Relaxed structures: Zn3MoO6

Biaxial strain was applied to Zn3MoO6 in the (0001) plane. Positive strain is tensile. Indices refer to the conventional cell of the ordered crystal (R3). The atoms and the rest of the lattice relaxed, so that the only stress is the imposed one.

Zn3MoO6 (R3), relaxed in r2SCAN+D3(BJ)-ATM:
{"group": "R3", "cell": {"a": 5.169, "c": 13.846}, "sites": [["Mo", "3a", 0, 0, 0.716], ["O", "9b", 0.0106, 0.3657, 0.4426], ["O", "9b", 0.0483, 0.6774, 0.2799], ["Zn", "3a", 0, 0, 0.2228], ["Zn", "3a", 0, 0, 0.5049], ["Zn", "3a", 0, 0, 0.972]]}

Zn3MoO6 (R3), -2% biaxial strain in the (0001) plane, relaxed in r2SCAN:
{"group": "R3", "cell": {"a": 5.08, "c": 14.073}, "sites": [["Mo", "3a", 0, 0, 0.7147], ["O", "9b", 0.0057, 0.3627, 0.4419], ["O", "9b", 0.0489, 0.6801, 0.2803], ["Zn", "3a", 0, 0, 0.2187], ["Zn", "3a", 0, 0, 0.5063], ["Zn", "3a", 0, 0, 0.9765]]}

Zn3MoO6 (R3), -2% biaxial strain in the (0001) plane, relaxed in PBEsol:
{"group": "R3", "cell": {"a": 5.07, "c": 14.043}, "sites": [["Mo", "3a", 0, 0, 0.7148], ["O", "9b", 0.0054, 0.3626, 0.443], ["O", "9b", 0.0497, 0.6819, 0.2809], ["Zn", "3a", 0, 0, 0.217], ["Zn", "3a", 0, 0, 0.5061], ["Zn", "3a", 0, 0, 0.9733]]}

Zn3MoO6 (R3), -1% biaxial strain in the (0001) plane, relaxed in r2SCAN:
{"group": "R3", "cell": {"a": 5.131, "c": 13.977}, "sites": [["Mo", "3a", 0, 0, 0.2845], ["O", "9b", 0.0118, 0.7153, 0.3866], ["O", "9b", 0.0311, 0.3421, 0.8911], ["Zn", "3a", 0, 0, 0.0263], ["Zn", "3a", 0, 0, 0.4943], ["Zn", "3a", 0, 0, 0.7787]]}

Zn3MoO6 (R3), -1% biaxial strain in the (0001) plane, relaxed in PBEsol:
{"group": "R3", "cell": {"a": 5.122, "c": 13.935}, "sites": [["Mo", "3a", 0, 0, 0.7157], ["O", "9b", 0.0085, 0.3644, 0.4435], ["O", "9b", 0.0494, 0.6801, 0.2807], ["Zn", "3a", 0, 0, 0.2192], ["Zn", "3a", 0, 0, 0.5054], ["Zn", "3a", 0, 0, 0.9702]]}

Zn3MoO6 (R3), +1% biaxial strain in the (0001) plane, relaxed in r2SCAN:
{"group": "R3", "cell": {"a": 5.235, "c": 13.884}, "sites": [["Mo", "3a", 0, 0, 0.2831], ["O", "9b", 0.0076, 0.7141, 0.3878], ["O", "9b", 0.0326, 0.3507, 0.8918], ["Zn", "3a", 0, 0, 0.0315], ["Zn", "3a", 0, 0, 0.4948], ["Zn", "3a", 0, 0, 0.7689]]}

Zn3MoO6 (R3), +1% biaxial strain in the (0001) plane, relaxed in PBEsol:
{"group": "R3", "cell": {"a": 5.225, "c": 13.795}, "sites": [["Mo", "3a", 0, 0, 0.717], ["O", "9b", 0.0166, 0.3669, 0.4437], ["O", "9b", 0.0482, 0.6763, 0.2798], ["Zn", "3a", 0, 0, 0.2265], ["Zn", "3a", 0, 0, 0.5048], ["Zn", "3a", 0, 0, 0.9639]]}

Zn3MoO6 (R3), +2% biaxial strain in the (0001) plane, relaxed in r2SCAN (doubtful: two programs disagree under PBEsol):
{"group": "R3", "cell": {"a": 5.287, "c": 14.23}, "sites": [["Mo", "3a", 0, 0, 0.2832], ["O", "9b", 0.0016, 0.7129, 0.3898], ["O", "9b", 0.007, 0.3084, 0.2297], ["Zn", "3a", 0, 0, 0.0377], ["Zn", "3a", 0, 0, 0.4935], ["Zn", "3a", 0, 0, 0.744]]}

Zn3MoO6 (R3), +2% biaxial strain in the (0001) plane, relaxed in PBEsol (doubtful: two programs disagree under PBEsol):
{"group": "R3", "cell": {"a": 5.277, "c": 14.361}, "sites": [["Mo", "3a", 0, 0, 0.2833], ["O", "9b", 0.0009, 0.7139, 0.3899], ["O", "9b", 0.0154, 0.312, 0.2302], ["Zn", "3a", 0, 0, 0.0442], ["Zn", "3a", 0, 0, 0.4933], ["Zn", "3a", 0, 0, 0.7361]]}

Zn3MoO6 (R3), +2% biaxial strain in the (0001) plane, relaxed in r2SCAN+D3(BJ)-ATM:
{"group": "R3", "cell": {"a": 5.272, "c": 13.809}, "sites": [["Mo", "3a", 0, 0, 0.7172], ["O", "9b", 0.0119, 0.3126, 0.7745], ["O", "9b", 0.0468, 0.6729, 0.2783], ["Zn", "3a", 0, 0, 0.2354], ["Zn", "3a", 0, 0, 0.5047], ["Zn", "3a", 0, 0, 0.9669]]}

Zn3MoO6 (R3), +2% biaxial strain in the (0001) plane, other dimensions held, relaxed in r2SCAN:
{"group": "R3", "cell": {"a": 5.287, "c": 13.904}, "sites": [["Mo", "3a", 0, 0, 0.2827], ["O", "9b", 0.0043, 0.7129, 0.389], ["O", "9b", 0.0304, 0.3579, 0.8936], ["Zn", "3a", 0, 0, 0.0342], ["Zn", "3a", 0, 0, 0.4949], ["Zn", "3a", 0, 0, 0.7573]]}

Zn3MoO6 (R3), +2% biaxial strain in the (0001) plane, other dimensions held, relaxed in PBEsol:
{"group": "R3", "cell": {"a": 5.277, "c": 13.851}, "sites": [["Mo", "3a", 0, 0, 0.2824], ["O", "9b", 0.0055, 0.7136, 0.3884], ["O", "9b", 0.0308, 0.3577, 0.892], ["Zn", "3a", 0, 0, 0.0382], ["Zn", "3a", 0, 0, 0.4953], ["Zn", "3a", 0, 0, 0.7598]]}
